Relaxed structures: C10H11NTe

Hydrostatic pressure was applied to C10H11NTe. The atoms and the lattice relaxed at each pressure.

C10H11NTe (P-1), relaxed in r2SCAN+D3(BJ):
{"group": "P-1", "cell": {"a": 7.459, "b": 8.421, "c": 9.082, "alpha": 108.04, "beta": 113.53, "gamma": 96.27}, "sites": [["C", "2i", 0.2222, 0.6215, 0.3167], ["C", "2i", 0.2341, 0.3503, 0.3594], ["C", "2i", 0.2373, 0.3649, 0.097], ["C", "2i", 0.2431, 0.1766, 0.3055], ["C", "2i", 0.2447, 0.4289, 0.5256], ["C", "2i", 0.2566, 0.3354, 0.6288], ["C", "2i", 0.2568, 0.0853, 0.4112], ["C", "2i", 0.2613, 0.1621, 0.573], ["C", "2i", 0.2654, 0.7709, 0.9721], ["C", "2i", 0.4356, 0.8513, 0.0861], ["H", "2i", 0.1031, 0.6436, 0.3555], ["H", "2i", 0.1139, 0.699, 0.8751], ["H", "2i", 0.1175, 0.2461, 0.0025], ["H", "2i", 0.201, 0.6676, 0.2132], ["H", "2i", 0.2306, 0.4586, 0.0365], ["H", "2i", 0.2407, 0.1118, 0.1814], ["H", "2i", 0.2437, 0.5633, 0.5742], ["H", "2i", 0.2655, 0.3998, 0.756], ["H", "2i", 0.2665, 0.9532, 0.3664], ["H", "2i", 0.3683, 0.6981, 0.4291], ["H", "2i", 0.3833, 0.3338, 0.1269], ["N", "2i", 0.2118, 0.4385, 0.2521], ["Te", "2i", 0.274, 0.0188, 0.7302]]}

C10H11NTe (P-1), relaxed in rVV10:
{"group": "P-1", "cell": {"a": 7.463, "b": 8.425, "c": 9.07, "alpha": 108.16, "beta": 113.29, "gamma": 96.42}, "sites": [["C", "2i", 0.2225, 0.626, 0.3173], ["C", "2i", 0.2341, 0.3524, 0.3599], ["C", "2i", 0.2407, 0.3679, 0.0963], ["C", "2i", 0.2427, 0.431, 0.5269], ["C", "2i", 0.2439, 0.1777, 0.3057], ["C", "2i", 0.2527, 0.3366, 0.6301], ["C", "2i", 0.2551, 0.0854, 0.4112], ["C", "2i", 0.257, 0.1621, 0.5734], ["C", "2i", 0.2638, 0.7712, 0.9722], ["C", "2i", 0.4357, 0.8533, 0.085], ["H", "2i", 0.103, 0.6477, 0.3573], ["H", "2i", 0.1112, 0.6969, 0.877], ["H", "2i", 0.1218, 0.2472, 0.0011], ["H", "2i", 0.2003, 0.6721, 0.2128], ["H", "2i", 0.2334, 0.4619, 0.0351], ["H", "2i", 0.2421, 0.5665, 0.5763], ["H", "2i", 0.2434, 0.1127, 0.1814], ["H", "2i", 0.2605, 0.4013, 0.758], ["H", "2i", 0.2651, 0.9525, 0.3659], ["H", "2i", 0.3694, 0.7038, 0.4301], ["H", "2i", 0.3884, 0.3385, 0.1276], ["N", "2i", 0.2121, 0.4413, 0.2519], ["Te", "2i", 0.2686, 0.0163, 0.732]]}

C10H11NTe (P-1), relaxed in r2SCAN+D4+SOC:
{"group": "P-1", "cell": {"a": 7.501, "b": 8.444, "c": 9.124, "alpha": 108.02, "beta": 113.62, "gamma": 96.33}, "sites": [["C", "2i", 0.2224, 0.6196, 0.3165], ["C", "2i", 0.2343, 0.3493, 0.3593], ["C", "2i", 0.2363, 0.3631, 0.0975], ["C", "2i", 0.2431, 0.176, 0.3061], ["C", "2i", 0.2451, 0.4279, 0.5248], ["C", "2i", 0.2571, 0.0854, 0.4116], ["C", "2i", 0.2574, 0.3351, 0.628], ["C", "2i", 0.2622, 0.1624, 0.5729], ["C", "2i", 0.2658, 0.7709, 0.9721], ["C", "2i", 0.4352, 0.8505, 0.0866], ["H", "2i", 0.1037, 0.6417, 0.3547], ["H", "2i", 0.1148, 0.6997, 0.8748], ["H", "2i", 0.1167, 0.2446, 0.0037], ["H", "2i", 0.2016, 0.6655, 0.2134], ["H", "2i", 0.2293, 0.4563, 0.037], ["H", "2i", 0.2405, 0.1112, 0.1826], ["H", "2i", 0.2443, 0.562, 0.5731], ["H", "2i", 0.2665, 0.9535, 0.3671], ["H", "2i", 0.2667, 0.3996, 0.7547], ["H", "2i", 0.3679, 0.6963, 0.4287], ["H", "2i", 0.3815, 0.3322, 0.1271], ["N", "2i", 0.2118, 0.437, 0.2523], ["Te", "2i", 0.2752, 0.0198, 0.7298]]}

C10H11NTe (P-1), at 1 GPa, relaxed in r2SCAN+D3(BJ):
{"group": "P-1", "cell": {"a": 7.173, "b": 8.304, "c": 8.825, "alpha": 108.39, "beta": 112.7, "gamma": 95.59}, "sites": [["C", "2i", 0.2209, 0.6321, 0.3176], ["C", "2i", 0.236, 0.3723, 0.0887], ["C", "2i", 0.2365, 0.3565, 0.3589], ["C", "2i", 0.2447, 0.1799, 0.3004], ["C", "2i", 0.2492, 0.4355, 0.5309], ["C", "2i", 0.2571, 0.0855, 0.4067], ["C", "2i", 0.2602, 0.3389, 0.6346], ["C", "2i", 0.2614, 0.1621, 0.5735], ["C", "2i", 0.2635, 0.7678, 0.9654], ["C", "2i", 0.4355, 0.8532, 0.0816], ["H", "2i", 0.0982, 0.6551, 0.3599], ["H", "2i", 0.1103, 0.6906, 0.8676], ["H", "2i", 0.1131, 0.253, 0.9939], ["H", "2i", 0.1984, 0.6791, 0.2117], ["H", "2i", 0.2271, 0.4676, 0.0271], ["H", "2i", 0.2419, 0.1152, 0.1721], ["H", "2i", 0.2509, 0.5727, 0.5833], ["H", "2i", 0.2662, 0.9511, 0.3583], ["H", "2i", 0.2712, 0.4034, 0.7665], ["H", "2i", 0.3708, 0.708, 0.4308], ["H", "2i", 0.3862, 0.3391, 0.1154], ["N", "2i", 0.2114, 0.4469, 0.2498], ["Te", "2i", 0.2699, 0.0135, 0.7303]]}

C10H11NTe (P-1), at 1 GPa, relaxed in rVV10:
{"group": "P-1", "cell": {"a": 7.193, "b": 8.319, "c": 8.843, "alpha": 108.38, "beta": 112.52, "gamma": 95.63}, "sites": [["C", "2i", 0.2203, 0.6363, 0.317], ["C", "2i", 0.2366, 0.3596, 0.3595], ["C", "2i", 0.24, 0.3757, 0.089], ["C", "2i", 0.2461, 0.1826, 0.3017], ["C", "2i", 0.2465, 0.4386, 0.5312], ["C", "2i", 0.256, 0.3417, 0.6353], ["C", "2i", 0.2565, 0.0877, 0.4081], ["C", "2i", 0.258, 0.1643, 0.5744], ["C", "2i", 0.2626, 0.7684, 0.966], ["C", "2i", 0.4357, 0.8543, 0.0809], ["H", "2i", 0.0967, 0.6587, 0.3593], ["H", "2i", 0.1087, 0.6902, 0.87], ["H", "2i", 0.1179, 0.2554, 0.9938], ["H", "2i", 0.1974, 0.6833, 0.2104], ["H", "2i", 0.2319, 0.4714, 0.027], ["H", "2i", 0.2456, 0.1175, 0.1738], ["H", "2i", 0.2473, 0.5762, 0.5834], ["H", "2i", 0.2653, 0.4065, 0.767], ["H", "2i", 0.2669, 0.9531, 0.3601], ["H", "2i", 0.37, 0.7136, 0.4306], ["H", "2i", 0.3913, 0.343, 0.1172], ["N", "2i", 0.2121, 0.4501, 0.2497], ["Te", "2i", 0.2645, 0.0131, 0.7324]]}

C10H11NTe (P-1), at 1 GPa, relaxed in r2SCAN+D4+SOC:
{"group": "P-1", "cell": {"a": 7.201, "b": 8.329, "c": 8.841, "alpha": 108.4, "beta": 112.69, "gamma": 95.68}, "sites": [["C", "2i", 0.2214, 0.6307, 0.3183], ["C", "2i", 0.2342, 0.3712, 0.0888], ["C", "2i", 0.2362, 0.3557, 0.359], ["C", "2i", 0.2436, 0.1795, 0.3003], ["C", "2i", 0.2499, 0.4347, 0.531], ["C", "2i", 0.2565, 0.0855, 0.4064], ["C", "2i", 0.2613, 0.3385, 0.6347], ["C", "2i", 0.2619, 0.1621, 0.5734], ["C", "2i", 0.2642, 0.767, 0.9651], ["C", "2i", 0.4353, 0.8524, 0.0819], ["H", "2i", 0.0993, 0.6538, 0.3606], ["H", "2i", 0.1112, 0.2524, 0.9945], ["H", "2i", 0.1117, 0.6901, 0.8668], ["H", "2i", 0.1992, 0.6778, 0.2128], ["H", "2i", 0.225, 0.4663, 0.0273], ["H", "2i", 0.2398, 0.1148, 0.1719], ["H", "2i", 0.2522, 0.5715, 0.5836], ["H", "2i", 0.2647, 0.9513, 0.3578], ["H", "2i", 0.273, 0.4029, 0.7665], ["H", "2i", 0.3709, 0.7063, 0.4314], ["H", "2i", 0.3836, 0.3379, 0.1145], ["N", "2i", 0.2111, 0.4459, 0.2503], ["Te", "2i", 0.2709, 0.0139, 0.7301]]}

C10H11NTe (P-1), at 2 GPa, relaxed in r2SCAN+D4+SOC:
{"group": "P-1", "cell": {"a": 6.973, "b": 8.263, "c": 8.647, "alpha": 108.52, "beta": 111.92, "gamma": 94.82}, "sites": [["C", "2i", 0.2205, 0.6411, 0.3214], ["C", "2i", 0.2332, 0.381, 0.0846], ["C", "2i", 0.2368, 0.3628, 0.3599], ["C", "2i", 0.2439, 0.1852, 0.2973], ["C", "2i", 0.2524, 0.4413, 0.5361], ["C", "2i", 0.2562, 0.0886, 0.404], ["C", "2i", 0.2614, 0.1643, 0.5747], ["C", "2i", 0.2634, 0.3426, 0.6401], ["C", "2i", 0.2636, 0.7672, 0.962], ["C", "2i", 0.4358, 0.8546, 0.0793], ["H", "2i", 0.0957, 0.6663, 0.3669], ["H", "2i", 0.1091, 0.2628, 0.9903], ["H", "2i", 0.111, 0.687, 0.8632], ["H", "2i", 0.1987, 0.6899, 0.2149], ["H", "2i", 0.2218, 0.4775, 0.0226], ["H", "2i", 0.24, 0.1211, 0.1657], ["H", "2i", 0.2562, 0.5794, 0.5913], ["H", "2i", 0.2647, 0.9533, 0.3528], ["H", "2i", 0.2767, 0.4063, 0.7753], ["H", "2i", 0.3731, 0.7133, 0.4345], ["H", "2i", 0.3866, 0.3462, 0.1078], ["N", "2i", 0.2093, 0.4551, 0.2501], ["Te", "2i", 0.2674, 0.0124, 0.7315]]}

C10H11NTe (P-1), at 4 GPa, relaxed in r2SCAN+D3(BJ):
{"group": "P-1", "cell": {"a": 6.555, "b": 8.208, "c": 8.336, "alpha": 108.75, "beta": 109.81, "gamma": 92.27}, "sites": [["C", "2i", 0.2219, 0.6602, 0.334], ["C", "2i", 0.2233, 0.4014, 0.0806], ["C", "2i", 0.2329, 0.3767, 0.3641], ["C", "2i", 0.2389, 0.1977, 0.2949], ["C", "2i", 0.254, 0.0977, 0.4029], ["C", "2i", 0.2583, 0.4538, 0.5488], ["C", "2i", 0.2639, 0.7673, 0.956], ["C", "2i", 0.2639, 0.1718, 0.5811], ["C", "2i", 0.2722, 0.352, 0.6538], ["C", "2i", 0.4342, 0.8553, 0.0736], ["H", "2i", 0.0972, 0.6963, 0.3916], ["H", "2i", 0.102, 0.2846, 0.9902], ["H", "2i", 0.1176, 0.6824, 0.8539], ["H", "2i", 0.1997, 0.4988, 0.0167], ["H", "2i", 0.2019, 0.7134, 0.2274], ["H", "2i", 0.2304, 0.135, 0.1567], ["H", "2i", 0.2617, 0.9612, 0.3464], ["H", "2i", 0.2674, 0.5932, 0.6089], ["H", "2i", 0.2915, 0.4138, 0.7949], ["H", "2i", 0.3824, 0.7174, 0.4417], ["H", "2i", 0.3859, 0.3661, 0.0966], ["N", "2i", 0.1971, 0.4729, 0.2534], ["Te", "2i", 0.2668, 0.016, 0.7394]]}

C10H11NTe (P-1), at 4 GPa, relaxed in rVV10:
{"group": "P-1", "cell": {"a": 6.587, "b": 8.266, "c": 8.354, "alpha": 108.87, "beta": 109.49, "gamma": 92.62}, "sites": [["C", "2i", 0.2231, 0.6611, 0.3353], ["C", "2i", 0.2272, 0.4027, 0.08], ["C", "2i", 0.233, 0.3767, 0.3639], ["C", "2i", 0.2385, 0.1977, 0.2939], ["C", "2i", 0.2521, 0.0975, 0.4016], ["C", "2i", 0.2569, 0.4535, 0.5491], ["C", "2i", 0.261, 0.1713, 0.5803], ["C", "2i", 0.2619, 0.7665, 0.9566], ["C", "2i", 0.2697, 0.3515, 0.6538], ["C", "2i", 0.4327, 0.8559, 0.0738], ["H", "2i", 0.0978, 0.6959, 0.3931], ["H", "2i", 0.1044, 0.2865, 0.9873], ["H", "2i", 0.1159, 0.6798, 0.8553], ["H", "2i", 0.2034, 0.7149, 0.2288], ["H", "2i", 0.2082, 0.5012, 0.0176], ["H", "2i", 0.2309, 0.135, 0.1552], ["H", "2i", 0.2598, 0.9611, 0.3442], ["H", "2i", 0.2663, 0.5929, 0.6103], ["H", "2i", 0.2885, 0.4135, 0.7955], ["H", "2i", 0.3835, 0.719, 0.4437], ["H", "2i", 0.3894, 0.3662, 0.0963], ["N", "2i", 0.1991, 0.4735, 0.2535], ["Te", "2i", 0.2638, 0.0142, 0.74]]}

C10H11NTe (P-1), at 4 GPa, relaxed in r2SCAN+D4+SOC:
{"group": "P-1", "cell": {"a": 6.575, "b": 8.217, "c": 8.352, "alpha": 108.78, "beta": 109.83, "gamma": 92.21}, "sites": [["C", "2i", 0.2219, 0.6597, 0.3343], ["C", "2i", 0.2227, 0.4009, 0.0813], ["C", "2i", 0.2324, 0.3765, 0.3643], ["C", "2i", 0.2379, 0.1976, 0.2953], ["C", "2i", 0.2533, 0.0979, 0.4033], ["C", "2i", 0.2581, 0.4537, 0.5488], ["C", "2i", 0.2638, 0.1722, 0.5813], ["C", "2i", 0.2645, 0.7675, 0.9563], ["C", "2i", 0.2723, 0.3522, 0.6537], ["C", "2i", 0.4343, 0.8551, 0.0739], ["H", "2i", 0.0976, 0.6962, 0.3918], ["H", "2i", 0.1022, 0.284, 0.9913], ["H", "2i", 0.1188, 0.6829, 0.8541], ["H", "2i", 0.1984, 0.4977, 0.0169], ["H", "2i", 0.2022, 0.7129, 0.228], ["H", "2i", 0.2295, 0.1348, 0.1574], ["H", "2i", 0.2607, 0.9615, 0.3468], ["H", "2i", 0.2673, 0.5929, 0.6087], ["H", "2i", 0.2918, 0.4141, 0.7946], ["H", "2i", 0.382, 0.7167, 0.4417], ["H", "2i", 0.385, 0.3661, 0.0968], ["N", "2i", 0.1968, 0.4726, 0.2539], ["Te", "2i", 0.2672, 0.0167, 0.7394]]}
